Relaxed structures: NbWO4

In NbWO4 at 4 GPa, every W atom was replaced by Ru or Ta. Each began in the structure of NbWO4, and the atoms and the lattice relaxed at 4 GPa within its symmetry.

NbRuO4 (P21/c), at 4 GPa, spin-polarized, relaxed in PBE (VASP):
{"group": "P2_1/c", "cell": {"a": 4.963, "b": 4.956, "c": 4.979, "beta": 90.24}, "sites": [["Nb", "2a", 0, 0, 0], ["O", "4e", 0.1521, 0.1529, 0.6533], ["O", "4e", 0.3428, 0.6575, 0.6558], ["Ru", "2d", 0.5, 0, 0.5]]}

NbTaO4 (P21/c), at 4 GPa, relaxed in PBE (VASP):
{"group": "P2_1/c", "cell": {"a": 5.058, "b": 5.097, "c": 5.036, "beta": 93.87}, "sites": [["Nb", "2a", 0, 0, 0], ["O", "4e", 0.1548, 0.6593, 0.8607], ["O", "4e", 0.346, 0.158, 0.8311], ["Ta", "2d", 0.5, 0, 0.5]]}
